Y5TiZn6 (Immm)

Y5TiZn6 was built from Y5HfZn6 (Immm) by replacing Hf by Ti.

Structure relaxed by r2SCAN in a DFT program. Also run on that structure: the hybrid HSE06. Relaxed separately: PBEsol and the machine-learned potential PET-MAD-S 1.6.

Computing times, on virtual CPUs of a shared Intel Xeon server
Method | k-points | One run
r2SCAN | 7×7×7 | 3.9 min on 1 CPU
PBEsol | 7×7×7 | 1.9 min on 1 CPU
r2SCAN+D3(BJ) | 7×7×7 | 2.2 min on 1 CPU
HSE06 | 7×7×7 | 52 s on 16 CPUs
PET-MAD-S 1.6 | n/a | under 1 s on 1 CPU
One run is the wall time to compute the 12-atom cell from scratch, at fixed geometry with those k-points, plus any analysis of its bands, orbitals and charges, which differs between methods.

HSE06 tends to make a metal's bands too wide and its moments too large, so a GGA is often nearer to measurement. The density of states is a broadened average over interpolated bands, and can be 20% or more from the value at the Fermi level itself.

data_Y5TiZn6
_symmetry_space_group_name_H-M 'Immm'
_symmetry_Int_Tables_number 71
_cell_length_a 4.938
_cell_length_b 6.921
_cell_length_c 14.859
_cell_angle_alpha 90
_cell_angle_beta 90
_cell_angle_gamma 90
loop_
_atom_site_label
_atom_site_fract_x
_atom_site_fract_y
_atom_site_fract_z
Zn1 0 0.2068 0.5
Zn2 0 0.278 0.1535
Y1 0 0 0
Y2 0 0 0.3216
Y3 0.5 0 0.1609
Ti1 0 0.5 0

Property | Method and value
Formation energy (eV/atom) | r2SCAN gives −0.323, PBEsol gives −0.289, PET-MAD-S 1.6 gives −0.319
Volume per atom (Å³) | r2SCAN gives 21.16, PBEsol gives 20.46, PET-MAD-S 1.6 gives 21.34
Bulk modulus (GPa) | PET-MAD-S 1.6 gives 63
Density of states within 0.4 eV of E_F (states/eV per atom) | r2SCAN gives 0.78, HSE06 gives 0.63, PBEsol gives 0.89

It has no band gap in r2SCAN. It has none in HSE06 either.

At 0 K, PET-MAD-S 1.6 finds no imaginary vibration in a supercell of 48 atoms.